Relaxed structures: InGaN2

In InGaN2, every In atom was replaced by Al, Sc or As. Each began in the structure of InGaN2, and the atoms and the lattice relaxed within its symmetry.

InGaN2 (P-4m2), relaxed in PBEsol (VASP):
{"group": "P-4m2", "cell": {"a": 3.339, "c": 9.557}, "sites": [["Ga", "2g", 0, 0.5, 0.6109], ["In", "2g", 0, 0.5, 0.139], ["N", "1a", 0, 0, 0], ["N", "1d", 0, 0, 0.5], ["N", "2f", 0.5, 0.5, 0.2792]]}

ScGaN2 (P-4m2), relaxed in PBEsol (VASP):
{"group": "P-4m2", "cell": {"a": 3.3, "c": 9.378}, "sites": [["Ga", "2g", 0, 0.5, 0.6154], ["N", "1a", 0, 0, 0], ["N", "1d", 0, 0, 0.5], ["N", "2f", 0.5, 0.5, 0.2688], ["Sc", "2g", 0, 0.5, 0.1348]]}

AsGaN2 (P-4m2), unstable to distortion according to a learned potential, relaxed in PBEsol (VASP):
{"group": "P-4m2", "cell": {"a": 3.173, "c": 10.24}, "sites": [["As", "2g", 0, 0.5, 0.1456], ["Ga", "2g", 0, 0.5, 0.6101], ["N", "1a", 0, 0, 0], ["N", "1d", 0, 0, 0.5], ["N", "2f", 0.5, 0.5, 0.2806]]}

ScGaN2 (P-4m2), held on the lattice of InGaN2, relaxed in PBEsol (VASP):
{"group": "P-4m2", "cell": {"a": 3.339, "c": 9.556}, "sites": [["Ga", "2g", 0, 0.5, 0.6156], ["N", "1a", 0, 0, 0], ["N", "1d", 0, 0, 0.5], ["N", "2f", 0.5, 0.5, 0.2679], ["Sc", "2g", 0, 0.5, 0.1345]]}
